Relaxed structures from a DFT study of interstitial Co in BN (P63/mmc)

They can include metastable forms and reference structures, such as a clean host or a free molecule. Learned potentials proposed many of the starting structures, and made any amorphous part.

A periodic cell (B48CoN48, charge +3), relaxed in r2SCAN+rVV10 with forces of up to 0.15 eV/Å left:
97
Lattice="3.7508 -6.4965 6.5286 -7.5016 0 6.5286 -5.001 -8.662 0" pbc="T T T"
N -6.228 -7.952 1.529
N -3.774 -7.953 1.524
B -2.471 -7.203 1.533
B 0.002 -2.919 1.541
N 0.001 -1.418 1.532
N -2.503 -5.777 1.571
B -1.244 -5.056 1.584
B -3.744 -5.04 1.645
N -1.25 -3.605 1.578
B -2.507 -2.897 1.648
B -3.704 -9.41 1.708
B -5 -7.165 1.711
N -5 -5.76 1.691
N -3.751 -3.607 1.659
N -2.511 -1.449 1.695
B -1.294 -0.747 1.713
N -5 -7.217 4.848
N 1.236 -5.044 4.838
B -3.763 -12.256 4.884
N -2.501 -11.553 4.943
N -5.004 -11.545 4.876
B -7.498 -10.109 4.909
B -5.002 -10.102 4.883
B -2.503 -10.099 4.918
N -8.757 -9.38 4.943
N -6.253 -9.383 4.861
N -3.749 -9.383 4.866
N -1.25 -9.383 4.936
B -8.736 -7.938 4.874
B -6.247 -7.941 4.87
B -3.751 -7.939 4.88
B -1.258 -7.939 4.925
N -7.499 -7.218 4.853
N -2.5 -7.218 4.885
B -7.499 -5.776 4.853
B -4.998 -5.775 4.874
B -2.505 -5.775 4.891
B -0.02 -5.771 4.889
N -6.251 -5.054 4.861
N -3.752 -5.051 4.889
N -1.255 -5.05 4.885
B -6.245 -3.623 4.877
B -3.746 -3.612 4.915
B -1.254 -3.607 4.888
N -5.006 -2.883 4.945
N -2.504 -2.885 4.906
N 0.003 -7.216 4.955
B -4.974 -1.459 4.986
Co 3.75 -6.495 6.526
B -3.779 -13.696 8.066
N -6.248 -12.272 8.148
N -3.747 -12.273 8.108
B -5.006 -11.543 8.139
N -8.756 -7.941 8.099
B -7.494 -7.217 8.13
N -7.503 -5.773 8.119
N 0.004 -5.775 8.111
B -6.25 -5.058 8.136
B -1.255 -5.048 8.145
N -6.252 -3.605 8.109
B -7.498 -11.55 8.165
B -2.508 -11.533 8.176
N -9.99 -10.113 8.213
N -7.499 -10.106 8.168
N -5 -10.104 8.165
N -2.502 -10.102 8.193
B -8.734 -9.386 8.163
B -6.248 -9.383 8.164
B -3.754 -9.38 8.18
B -1.254 -9.38 8.202
N -6.253 -7.94 8.17
N -3.755 -7.938 8.207
N -1.254 -7.938 8.203
B -5.004 -7.217 8.175
B -2.506 -7.217 8.185
B -0.017 -7.217 8.18
N -5.002 -5.772 8.189
N -2.499 -5.775 8.193
B -3.749 -5.054 8.171
N -3.749 -3.611 8.177
B -4.99 -2.901 8.167
B -7.459 -14.41 11.34
B -3.752 -7.992 11.341
B -5.049 -5.746 11.344
N -6.241 -13.707 11.359
B -6.245 -12.259 11.406
N -5.002 -11.548 11.396
B -5.009 -10.116 11.41
N -3.752 -9.397 11.363
N -8.754 -13.74 11.519
B -8.755 -12.238 11.511
N -7.503 -11.552 11.476
B -7.509 -10.101 11.471
N -6.25 -9.38 11.484
B -6.281 -7.954 11.521
N -4.978 -7.203 11.528
N -2.526 -7.204 11.523

A periodic cell (B48CoN48, charge +1, net moment 2 μB), relaxed in r2SCAN+rVV10 with forces of up to 0.11 eV/Å left:
97
Lattice="3.7508 -6.4965 6.5286 -7.5016 0 6.5286 -5.001 -8.662 0" pbc="T T T"
N -2.501 -5.773 1.643
B -1.246 -5.054 1.63
N -1.25 -3.609 1.643
N -6.249 -7.94 1.711
N -3.752 -7.941 1.713
B -2.485 -7.209 1.66
N -5.002 -5.763 1.702
B -3.749 -5.046 1.667
N -3.75 -3.608 1.655
B -2.503 -2.89 1.668
B 0.001 -2.903 1.658
N -2.511 -1.447 1.703
N 0 -1.441 1.713
B -3.726 -9.397 1.753
B -5 -7.19 1.752
B -1.274 -0.734 1.752
N 1.239 -5.045 4.822
B -3.758 -12.263 4.869
N -5.005 -11.547 4.893
N -2.502 -11.547 4.889
B -7.5 -10.105 4.907
B -5.003 -10.104 4.912
B -2.503 -10.101 4.908
N -8.753 -9.383 4.891
N -6.251 -9.381 4.908
N -3.753 -9.382 4.91
N -1.251 -9.384 4.91
B -8.746 -7.939 4.867
B -6.252 -7.938 4.908
B -3.75 -7.939 4.915
B -1.255 -7.941 4.905
N -7.501 -7.217 4.886
N -5 -7.22 4.907
N -2.5 -7.216 4.907
N -0.002 -7.216 4.886
B -7.499 -5.774 4.88
B -5.002 -5.777 4.903
B -2.505 -5.772 4.904
B -0.01 -5.771 4.866
N -6.25 -5.053 4.886
N -3.754 -5.052 4.905
N -1.254 -5.052 4.89
B -6.25 -3.615 4.865
B -3.748 -3.611 4.903
B -1.254 -3.608 4.898
N -5.001 -2.888 4.887
N -2.502 -2.884 4.907
B -4.988 -1.453 4.87
Co 3.75 -6.495 6.526
N -6.252 -12.271 8.148
N -5.002 -10.106 8.149
N -6.252 -7.937 8.148
N -3.749 -7.939 8.148
B -7.5 -7.217 8.149
B -5 -7.219 8.139
B -2.501 -7.215 8.147
N -7.5 -5.774 8.145
N -5.002 -5.776 8.144
N -2.501 -5.772 8.147
B -6.25 -5.054 8.145
B -3.752 -5.054 8.142
B -1.251 -5.05 8.148
B -3.765 -13.704 8.185
N -3.75 -12.269 8.167
B -7.5 -11.548 8.156
B -5.004 -11.548 8.152
B -2.503 -11.539 8.189
N -9.991 -10.111 8.229
N -7.497 -10.105 8.162
N -2.503 -10.101 8.168
B -8.742 -9.386 8.187
B -6.248 -9.381 8.15
B -3.754 -9.382 8.151
B -1.252 -9.383 8.175
N -8.753 -7.941 8.167
N -1.254 -7.941 8.169
B -0.009 -7.218 8.187
N 0.001 -5.774 8.164
N -6.25 -3.607 8.164
N -3.749 -3.612 8.16
B -4.994 -2.893 8.184
B -7.48 -14.422 11.301
N -8.754 -13.715 11.339
B -3.752 -7.966 11.301
N -5.001 -7.216 11.34
N -2.503 -7.216 11.342
B -5.027 -5.76 11.3
N -6.242 -13.708 11.351
B -8.754 -12.253 11.395
B -6.249 -12.265 11.386
N -7.503 -11.548 11.41
N -5 -11.55 11.399
B -7.505 -10.103 11.424
B -5.004 -10.112 11.386
N -6.251 -9.382 11.411
N -3.752 -9.394 11.351
B -6.269 -7.946 11.394

A periodic cell (B48CoN48, charge -1), relaxed in r2SCAN+rVV10 with forces of up to 0.18 eV/Å left:
97
Lattice="3.7508 -6.4965 6.5286 -7.5016 0 6.5286 -5.001 -8.662 0" pbc="T T T"
N -4.992 -5.769 1.585
N -2.488 -5.767 1.649
B -3.744 -5.051 1.629
B -3.741 -9.374 1.667
N -3.729 -7.928 1.722
B -4.991 -7.218 1.652
B -2.487 -7.211 1.665
B -1.241 -5.04 1.659
N -3.752 -3.612 1.68
N -1.244 -3.599 1.712
B 0.008 -2.877 1.69
N -6.242 -7.937 1.786
B -2.508 -2.888 1.775
N 0.009 -1.433 1.789
B -1.292 -0.745 1.771
N -2.54 -1.466 1.919
N -2.496 -11.542 4.844
B -4.997 -1.433 4.81
B -3.753 -12.268 4.861
N -5.004 -11.541 4.893
B -7.5 -10.102 4.901
B -5 -10.102 4.907
B -2.495 -10.104 4.888
N -8.742 -9.378 4.869
N -6.248 -9.381 4.925
N -3.748 -9.381 4.911
N -1.245 -9.378 4.909
B -8.747 -7.937 4.856
B -6.248 -7.94 4.908
B -3.748 -7.939 4.912
B -1.244 -7.933 4.926
N -7.495 -7.217 4.893
N -4.998 -7.218 4.913
N -2.499 -7.214 4.917
N 0.001 -7.21 4.931
B -7.497 -5.775 4.89
B -4.998 -5.775 4.902
B -2.5 -5.771 4.911
B 0.004 -5.763 4.899
N -6.246 -5.058 4.891
N -3.75 -5.05 4.905
N -1.255 -5.046 4.903
N 1.235 -5.033 4.858
B -6.252 -3.611 4.876
B -3.754 -3.604 4.898
B -1.251 -3.604 4.905
N -4.998 -2.884 4.867
N -2.501 -2.885 4.915
Co 3.12 -6.846 6.539
N -6.24 -12.267 8.126
N -3.742 -12.271 8.13
B -7.49 -11.543 8.12
B -4.99 -11.545 8.126
B -2.49 -11.548 8.121
N -9.987 -10.099 8.127
N -7.489 -10.099 8.127
N -4.992 -10.1 8.127
N -2.495 -10.104 8.134
B -8.74 -9.376 8.136
B -6.24 -9.375 8.136
B -3.741 -9.378 8.138
N -6.239 -7.932 8.143
N -3.745 -7.935 8.135
B -4.99 -7.208 8.144
N -4.991 -5.765 8.129
N -2.491 -5.769 8.14
B -6.24 -5.042 8.149
B -3.74 -5.045 8.135
N -6.243 -3.598 8.146
N -3.74 -3.601 8.114
B -4.99 -2.877 8.125
B -3.742 -13.715 8.201
B -1.247 -9.382 8.182
N -8.736 -7.932 8.165
N -1.254 -7.939 8.198
B -7.489 -7.209 8.158
B -2.497 -7.214 8.162
N -7.491 -5.765 8.161
N 0.007 -5.775 8.221
B -1.239 -5.051 8.157
B -0.005 -7.225 8.292
N -8.73 -13.691 11.207
N -2.471 -7.208 11.229
B -7.49 -14.427 11.253
N -6.237 -13.706 11.329
B -8.741 -12.268 11.308
N -4.998 -7.215 11.253
B -6.245 -12.266 11.37
N -4.994 -11.551 11.412
N -7.492 -11.538 11.363
B -7.491 -10.099 11.427
B -4.989 -10.104 11.428
N -3.741 -9.403 11.407
B -6.24 -7.931 11.448
N -6.243 -9.382 11.46
B -3.735 -7.934 11.464
B -4.99 -5.759 11.456

A periodic cell (B48CoN48, charge -3), relaxed in r2SCAN+rVV10 with forces of up to 0.23 eV/Å left:
97
Lattice="3.7508 -6.4965 6.5286 -7.5016 0 6.5286 -5.001 -8.662 0" pbc="T T T"
B -3.821 -9.287 1.479
B -4.958 -7.333 1.48
N -4.986 -5.807 1.471
B -3.755 -5.08 1.608
N -2.48 -5.759 1.705
B -1.244 -5.039 1.691
N -3.758 -3.626 1.658
N -1.249 -3.601 1.744
B 0.002 -2.86 1.749
B -2.491 -7.214 1.835
B -2.514 -2.898 1.784
N -6.265 -7.942 1.942
N -2.552 -1.474 1.938
N -0.002 -1.447 1.938
B -1.289 -0.744 1.907
N -3.686 -7.904 2.015
B -5.01 -1.425 4.715
N -2.5 -11.55 4.837
N -8.744 -9.379 4.809
B -8.753 -7.937 4.815
N -5 -2.884 4.833
B -3.75 -12.285 4.923
N -5.006 -11.55 4.945
B -7.505 -10.102 4.886
B -5.003 -10.108 4.92
B -2.502 -10.114 4.89
N -6.253 -9.384 4.942
N -3.753 -9.387 4.934
N -1.255 -9.381 4.916
B -6.254 -7.939 4.913
B -3.754 -7.944 4.908
N -7.502 -7.216 4.901
N -5.004 -7.221 4.928
B -7.502 -5.772 4.891
B -5.007 -5.779 4.894
N -6.251 -5.052 4.891
N -3.756 -5.055 4.905
B -6.261 -3.598 4.893
B -3.762 -3.607 4.884
B -1.254 -3.61 4.941
N -2.505 -2.887 4.908
B -1.249 -7.934 4.974
N -2.506 -7.216 4.988
N -0.008 -7.213 5.009
B -2.502 -5.776 4.953
B 0.019 -5.766 4.997
N -1.252 -5.052 4.967
N 1.259 -5.045 4.997
Co 3.227 -6.806 6.691
N -10.011 -10.069 7.972
N -3.744 -3.584 8.034
B -5.001 -2.838 8.031
N -6.241 -12.265 8.104
N -3.74 -12.278 8.118
B -4.979 -11.552 8.107
B -2.469 -11.578 8.064
B -7.491 -11.535 8.067
N -7.491 -10.091 8.075
N -4.989 -10.102 8.108
N -2.494 -10.118 8.097
B -8.762 -9.366 8.081
B -6.239 -9.372 8.104
B -3.736 -9.384 8.115
B -1.247 -9.393 8.14
N -6.231 -7.928 8.104
N -3.741 -7.937 8.104
B -4.984 -7.205 8.114
B -2.495 -7.213 8.126
N -4.987 -5.76 8.089
N -2.494 -5.765 8.086
B -1.238 -5.053 8.136
B -6.237 -5.027 8.129
B -3.741 -5.03 8.091
N -6.244 -3.587 8.107
N -8.721 -7.926 8.199
N -1.256 -7.947 8.15
B -7.486 -7.205 8.166
N -7.481 -5.758 8.187
N -0.003 -5.78 8.239
B -3.735 -13.73 8.275
B -0.012 -7.229 8.287
B -7.496 -14.427 11.127
N -8.732 -13.686 11.055
N -2.467 -7.207 11.072
N -6.238 -13.703 11.235
B -8.742 -12.281 11.22
B -6.247 -12.264 11.317
N -7.493 -11.538 11.291
N -5.017 -7.226 11.319
N -4.996 -11.543 11.403
B -7.495 -10.103 11.414
B -4.984 -10.089 11.46
N -6.253 -9.391 11.48
N -3.74 -9.378 11.487
B -6.237 -7.931 11.467
B -3.708 -7.874 11.595
B -4.916 -5.769 11.607

A periodic cell (B48CoN48, charge -3, net moment 2 μB), relaxed in r2SCAN+rVV10 with forces of up to 0.20 eV/Å left:
97
Lattice="3.7508 -6.4965 6.5286 -7.5016 0 6.5286 -5.001 -8.662 0" pbc="T T T"
N -4.994 -5.791 1.525
B -3.768 -9.352 1.582
B -4.988 -7.268 1.553
B -3.75 -5.069 1.616
B -2.485 -7.211 1.74
N -2.482 -5.76 1.669
B -1.24 -5.037 1.673
N -3.757 -3.625 1.669
N -1.246 -3.598 1.733
B 0.006 -2.871 1.724
N -3.705 -7.917 1.825
B -2.514 -2.897 1.787
B -1.294 -0.749 1.844
N -6.255 -7.944 1.86
N -2.549 -1.475 1.937
N 0.002 -1.438 1.856
N -2.5 -11.55 4.835
B -8.745 -7.936 4.848
B -4.997 -1.426 4.777
B -3.753 -12.281 4.886
N -5.006 -11.55 4.926
B -7.499 -10.106 4.916
B -5.003 -10.113 4.929
B -2.501 -10.115 4.889
N -8.739 -9.376 4.858
N -3.753 -9.388 4.931
N -1.252 -9.386 4.907
B -6.248 -7.941 4.93
B -3.751 -7.949 4.928
B -1.251 -7.942 4.945
N -7.496 -7.211 4.908
N -4.999 -7.217 4.937
B -7.498 -5.769 4.897
B -5.002 -5.777 4.914
B -2.503 -5.78 4.941
B 0.007 -5.772 4.941
N -3.754 -5.053 4.921
N -1.255 -5.053 4.939
N -6.248 -5.048 4.906
N 1.242 -5.043 4.918
B -6.254 -3.598 4.9
B -3.756 -3.609 4.912
B -1.255 -3.616 4.933
N -4.997 -2.881 4.873
N -2.504 -2.886 4.93
N -6.249 -9.381 4.952
N -2.505 -7.219 4.956
N -0.008 -7.217 4.966
Co 3.161 -6.814 6.62
N -6.24 -12.268 8.101
N -3.742 -12.279 8.11
B -2.486 -11.565 8.082
B -7.488 -11.532 8.078
B -4.986 -11.545 8.1
N -9.993 -10.085 8.055
N -7.489 -10.094 8.091
N -4.991 -10.102 8.104
N -2.496 -10.115 8.103
B -8.744 -9.365 8.102
B -6.239 -9.366 8.108
B -3.742 -9.379 8.114
N -6.233 -7.928 8.12
N -3.745 -7.938 8.108
B -4.987 -7.199 8.122
B -2.498 -7.213 8.13
N -4.987 -5.759 8.104
N -2.492 -5.771 8.102
B -6.236 -5.03 8.139
B -3.738 -5.034 8.102
B -1.24 -5.049 8.136
N -6.24 -3.588 8.13
N -3.739 -3.593 8.062
B -4.99 -2.859 8.079
B -3.745 -13.726 8.232
B -1.25 -9.391 8.154
N -8.723 -7.925 8.17
N -1.257 -7.949 8.168
B -7.483 -7.2 8.158
N -7.484 -5.755 8.171
N 0 -5.784 8.225
B -0.012 -7.23 8.291
N -8.727 -13.686 11.134
B -7.488 -14.424 11.197
N -2.463 -7.204 11.166
N -6.234 -13.701 11.287
B -8.741 -12.272 11.253
B -6.243 -12.262 11.339
N -7.49 -11.538 11.318
N -5.006 -7.215 11.302
N -4.993 -11.54 11.404
B -7.494 -10.101 11.411
B -4.986 -10.091 11.44
N -6.249 -9.383 11.461
N -3.741 -9.383 11.452
B -6.242 -7.929 11.461
B -3.722 -7.9 11.535
B -4.96 -5.758 11.524

A periodic cell (B48CoN48, charge -2, net moment 1 μB), relaxed in r2SCAN+rVV10 with forces of up to 0.19 eV/Å left:
97
Lattice="3.7508 -6.4965 6.5286 -7.5016 0 6.5286 -5.001 -8.662 0" pbc="T T T"
B -3.775 -9.35 1.551
B -4.988 -7.252 1.593
N -4.992 -5.782 1.557
B -3.747 -5.062 1.627
B -2.487 -7.21 1.728
N -2.483 -5.759 1.668
B -1.241 -5.039 1.665
N -3.754 -3.618 1.681
N -1.247 -3.6 1.728
B 0.003 -2.872 1.713
N -3.709 -7.914 1.809
B -2.511 -2.892 1.786
N 0.003 -1.439 1.849
B -1.292 -0.746 1.835
N -6.252 -7.94 1.852
N -2.546 -1.469 1.938
N -2.498 -11.544 4.849
N -8.741 -9.378 4.842
B -8.748 -7.937 4.841
N -4.998 -2.886 4.842
B -4.999 -1.43 4.759
B -3.751 -12.275 4.9
N -5.005 -11.546 4.927
B -7.501 -10.102 4.896
B -5.002 -10.106 4.921
B -2.501 -10.108 4.898
N -6.249 -9.382 4.938
N -3.752 -9.382 4.931
N -1.252 -9.38 4.922
B -6.251 -7.94 4.913
B -3.752 -7.94 4.924
N -7.497 -7.215 4.893
N -5.002 -7.219 4.921
B -7.499 -5.772 4.88
B -5.002 -5.776 4.892
B -2.503 -5.773 4.937
N -6.247 -5.055 4.876
N -3.753 -5.052 4.903
N -1.254 -5.05 4.942
N 1.247 -5.039 4.937
B -6.256 -3.605 4.868
B -3.757 -3.605 4.889
B -1.253 -3.608 4.928
N -2.502 -2.885 4.913
B -1.248 -7.935 4.959
N -2.504 -7.215 4.961
N -0.006 -7.21 4.984
B 0.01 -5.764 4.958
Co 3.171 -6.858 6.607
N -9.997 -10.088 8.036
N -6.241 -12.266 8.119
N -3.742 -12.273 8.137
B -2.485 -11.557 8.112
B -7.49 -11.539 8.09
B -4.986 -11.548 8.124
N -7.488 -10.095 8.091
N -4.991 -10.102 8.122
N -2.496 -10.109 8.131
B -8.748 -9.372 8.091
B -6.238 -9.373 8.115
B -3.741 -9.38 8.136
N -6.234 -7.93 8.116
N -3.742 -7.936 8.122
B -7.486 -7.207 8.145
B -4.985 -7.207 8.126
B -2.496 -7.213 8.148
N -4.988 -5.764 8.104
N -2.492 -5.767 8.118
B -6.237 -5.034 8.129
B -3.74 -5.039 8.11
N -6.242 -3.592 8.118
N -3.74 -3.594 8.066
B -4.992 -2.861 8.069
B -3.743 -13.721 8.244
B -1.247 -9.387 8.174
N -8.726 -7.93 8.155
N -1.257 -7.944 8.184
N -7.483 -5.761 8.159
N 0.002 -5.779 8.238
B -1.238 -5.052 8.154
B -0.011 -7.228 8.298
N -8.728 -13.685 11.145
B -7.491 -14.427 11.203
N -2.466 -7.207 11.155
N -6.237 -13.704 11.293
B -8.74 -12.271 11.27
B -6.246 -12.264 11.348
N -7.492 -11.536 11.334
N -5.006 -7.218 11.293
N -4.995 -11.547 11.398
B -7.492 -10.099 11.426
B -4.987 -10.097 11.431
N -3.742 -9.392 11.419
N -6.247 -9.384 11.469
B -6.24 -7.93 11.473
B -3.722 -7.912 11.512
B -4.958 -5.763 11.523

A periodic cell (B48CoN48, net moment 1 μB), relaxed in r2SCAN+rVV10 with forces of up to 0.14 eV/Å left:
97
Lattice="3.7508 -6.4965 6.5286 -7.5016 0 6.5286 -5.001 -8.662 0" pbc="T T T"
B -3.735 -9.373 1.739
N -6.243 -7.943 1.675
B -4.988 -7.204 1.716
B -2.49 -7.205 1.729
N -5 -5.766 1.656
N -2.495 -5.764 1.689
B -3.748 -5.048 1.673
B -1.245 -5.045 1.667
N -3.754 -3.609 1.675
N -1.245 -3.602 1.688
B -2.505 -2.89 1.709
B 0.01 -2.89 1.701
B -1.266 -0.749 1.705
N -3.735 -7.92 1.818
N -2.522 -1.456 1.752
N 0.016 -1.441 1.801
B -3.752 -12.262 4.87
N -5.003 -11.541 4.901
N -2.497 -11.541 4.852
B -7.502 -10.104 4.925
B -4.999 -10.1 4.915
B -2.497 -10.1 4.893
N -8.756 -9.382 4.927
N -6.252 -9.382 4.924
N -3.747 -9.38 4.92
N -1.245 -9.377 4.896
B -8.748 -7.938 4.901
B -6.248 -7.94 4.917
B -3.746 -7.938 4.922
B -1.247 -7.935 4.909
N -7.498 -7.219 4.901
N -4.997 -7.219 4.919
N -2.496 -7.214 4.926
N 0.003 -7.21 4.888
B -7.499 -5.777 4.88
B -4.998 -5.777 4.909
B -2.499 -5.77 4.918
B 0.003 -5.762 4.887
N -6.247 -5.058 4.884
N -3.751 -5.05 4.914
N -1.251 -5.047 4.909
N 1.244 -5.036 4.855
B -6.251 -3.618 4.858
B -3.751 -3.607 4.916
B -1.25 -3.604 4.912
N -5.004 -2.886 4.904
N -2.502 -2.884 4.925
B -5 -1.445 4.912
Co 3.454 -6.734 6.498
B -3.754 -13.713 8.149
N -6.247 -12.271 8.13
N -3.748 -12.273 8.13
B -7.496 -11.545 8.135
B -4.999 -11.547 8.128
B -2.499 -11.546 8.147
N -7.496 -10.101 8.144
N -4.999 -10.104 8.128
N -2.502 -10.104 8.143
B -6.247 -9.379 8.136
B -3.75 -9.38 8.132
N -6.248 -7.935 8.136
N -3.752 -7.937 8.131
B -4.999 -7.212 8.128
B -2.502 -7.216 8.144
N -4.996 -5.769 8.126
N -2.498 -5.773 8.138
B -1.247 -5.052 8.139
B -3.746 -5.047 8.133
N -3.745 -3.604 8.134
N -9.989 -10.1 8.186
B -8.743 -9.376 8.177
B -1.252 -9.384 8.175
N -8.744 -7.932 8.202
N -1.256 -7.941 8.179
B -7.497 -7.211 8.165
B -0.006 -7.224 8.206
N -7.496 -5.766 8.168
N 0.003 -5.777 8.159
B -6.245 -5.048 8.15
N -6.244 -3.604 8.169
B -4.993 -2.88 8.159
N -8.735 -13.691 11.226
N -5.004 -7.214 11.244
B -7.494 -14.417 11.333
B -8.744 -12.255 11.323
N -3.749 -9.406 11.313
B -3.761 -7.968 11.319
B -4.997 -5.755 11.347
N -6.243 -13.709 11.39
B -6.247 -12.267 11.382
N -4.997 -11.552 11.386
N -7.493 -11.539 11.372
B -7.496 -10.099 11.398
B -5 -10.112 11.356
N -6.246 -9.379 11.377
B -6.259 -7.938 11.36
N -2.511 -7.213 11.391

A periodic cell (B48CoN48, charge +2, net moment 1 μB), relaxed in r2SCAN+rVV10 with forces of up to 0.16 eV/Å left:
97
Lattice="3.7508 -6.4965 6.5286 -7.5016 0 6.5286 -5.001 -8.662 0" pbc="T T T"
B 0.001 -2.908 1.521
N 0.001 -1.411 1.53
N -6.243 -7.943 1.65
B -2.474 -7.206 1.648
N -2.499 -5.774 1.633
B -1.245 -5.054 1.595
N -1.248 -3.603 1.562
B -2.506 -2.894 1.633
B -3.707 -9.394 1.728
N -3.753 -7.942 1.679
N -5 -5.764 1.715
B -3.745 -5.045 1.671
N -3.751 -3.609 1.654
N -2.513 -1.45 1.688
B -1.292 -0.733 1.719
B -4.997 -7.182 1.763
N 1.237 -5.044 4.831
B -3.76 -12.26 4.901
N -5.002 -11.545 4.891
B -7.497 -10.107 4.897
B -5.002 -10.101 4.906
B -2.503 -10.1 4.939
N -8.752 -9.38 4.893
N -6.25 -9.38 4.883
N -3.75 -9.382 4.9
N -1.251 -9.385 4.934
B -8.738 -7.938 4.863
B -6.247 -7.937 4.887
B -3.749 -7.937 4.902
B -1.258 -7.94 4.908
N -7.497 -7.216 4.866
N -4.999 -7.216 4.878
N -2.5 -7.216 4.898
N -0.004 -7.215 4.887
B -7.5 -5.773 4.863
B -4.999 -5.772 4.884
B -2.506 -5.772 4.893
B -0.017 -5.77 4.861
N -6.251 -5.052 4.864
N -3.752 -5.048 4.891
N -1.255 -5.049 4.88
B -6.248 -3.618 4.853
B -3.748 -3.608 4.895
B -1.253 -3.606 4.889
N -5.004 -2.883 4.89
N -2.501 -2.884 4.896
B -4.979 -1.454 4.895
N -2.499 -11.553 4.968
Co 3.75 -6.495 6.527
B -7.495 -7.216 8.145
N -7.502 -5.771 8.12
B -6.25 -5.056 8.114
B -3.751 -5.055 8.148
N -6.253 -3.603 8.086
B -3.774 -13.702 8.159
N -6.252 -12.272 8.158
N -3.749 -12.274 8.164
B -7.5 -11.55 8.165
B -5.005 -11.548 8.159
B -2.505 -11.539 8.201
N -9.99 -10.113 8.223
N -7.497 -10.107 8.173
N -5.001 -10.108 8.162
N -2.502 -10.105 8.19
B -8.736 -9.386 8.193
B -6.247 -9.385 8.16
B -3.754 -9.384 8.17
B -1.253 -9.383 8.191
N -8.749 -7.941 8.166
N -6.252 -7.941 8.155
N -3.754 -7.941 8.177
N -1.256 -7.941 8.188
B -5.004 -7.219 8.151
B -2.506 -7.219 8.167
B -0.015 -7.219 8.19
N -5.003 -5.774 8.153
N -2.502 -5.776 8.171
N -0.001 -5.777 8.161
B -1.256 -5.05 8.157
N -3.751 -3.612 8.163
B -4.993 -2.896 8.153
B -7.461 -14.423 11.335
N -3.753 -9.392 11.339
B -3.756 -7.975 11.291
B -5.046 -5.763 11.326
N -6.24 -13.707 11.366
B -6.246 -12.263 11.42
N -5.002 -11.548 11.399
B -5.008 -10.111 11.383
N -6.254 -9.382 11.42
B -6.279 -7.95 11.405
N -5 -7.215 11.375
N -2.51 -7.213 11.404
N -8.754 -13.746 11.525
B -8.754 -12.248 11.533
N -7.505 -11.554 11.491
B -7.508 -10.102 11.458

A periodic cell (B48CoN48, charge +2, net moment 3 μB), relaxed in r2SCAN+rVV10:
97
Lattice="3.7508 -6.4965 6.5286 -7.5016 0 6.5286 -5.001 -8.662 0" pbc="T T T"
N -2.5 -5.774 1.646
B -1.244 -5.055 1.623
N -1.25 -3.608 1.637
B 0.002 -2.914 1.644
N -6.249 -7.94 1.708
N -3.755 -7.942 1.703
B -2.474 -7.205 1.659
N -5.001 -5.765 1.744
B -3.745 -5.045 1.686
N -3.75 -3.609 1.664
B -2.505 -2.894 1.681
N -2.509 -1.447 1.74
N -0.001 -1.436 1.694
B -3.715 -9.403 1.804
B -5.002 -7.18 1.814
B -1.285 -0.737 1.807
B -8.741 -7.94 4.848
B -0.015 -5.772 4.845
N 1.24 -5.046 4.781
B -6.246 -3.618 4.845
B -3.759 -12.261 4.856
N -5.002 -11.546 4.889
N -2.502 -11.548 4.897
B -7.497 -10.11 4.906
B -5.002 -10.104 4.914
B -2.503 -10.099 4.918
N -8.751 -9.382 4.885
N -6.251 -9.382 4.9
N -3.752 -9.382 4.908
N -1.252 -9.382 4.922
B -6.251 -7.939 4.907
B -3.752 -7.937 4.92
B -1.259 -7.939 4.909
N -7.501 -7.217 4.877
N -5.002 -7.217 4.902
N -2.503 -7.217 4.91
N -0.003 -7.216 4.88
B -7.502 -5.774 4.869
B -5.001 -5.773 4.904
B -2.505 -5.773 4.906
N -6.253 -5.052 4.879
N -3.753 -5.052 4.909
N -1.254 -5.052 4.885
B -3.745 -3.612 4.904
B -1.251 -3.609 4.896
N -5.001 -2.888 4.883
N -2.499 -2.887 4.909
B -4.976 -1.458 4.867
Co 3.75 -6.496 6.527
N -6.253 -12.269 8.145
B -5.007 -11.544 8.15
N -5 -10.104 8.144
B -6.248 -9.383 8.147
B -3.752 -9.383 8.149
N -6.25 -7.94 8.144
B -7.494 -7.217 8.144
B -5.001 -7.219 8.133
B -2.502 -7.218 8.147
N -7.501 -5.775 8.131
N -5.001 -5.775 8.145
B -6.25 -5.057 8.136
B -3.75 -5.053 8.139
B -1.256 -5.047 8.148
B -3.777 -13.698 8.187
N -3.751 -12.269 8.171
B -7.502 -11.547 8.158
B -2.507 -11.539 8.209
N -7.499 -10.104 8.168
N -2.5 -10.104 8.175
B -8.738 -9.384 8.208
B -1.251 -9.383 8.185
N -8.75 -7.941 8.173
N -3.751 -7.94 8.151
N -1.252 -7.94 8.177
B -0.012 -7.216 8.206
N -2.501 -5.775 8.154
N -0.002 -5.774 8.169
N -6.251 -3.608 8.156
N -3.751 -3.61 8.165
B -4.994 -2.896 8.198
N -9.992 -10.111 8.273
B -7.468 -14.419 11.247
B -3.751 -7.977 11.24
B -5.038 -5.753 11.25
N -6.244 -13.71 11.313
N -3.752 -9.391 11.31
N -2.504 -7.217 11.346
N -8.752 -13.721 11.36
B -6.248 -12.262 11.373
B -8.754 -12.242 11.41
N -7.502 -11.549 11.417
N -5.003 -11.547 11.389
B -7.509 -10.101 11.43
B -5.008 -10.111 11.368
N -6.253 -9.382 11.408
B -6.279 -7.951 11.395
N -4.998 -7.214 11.351
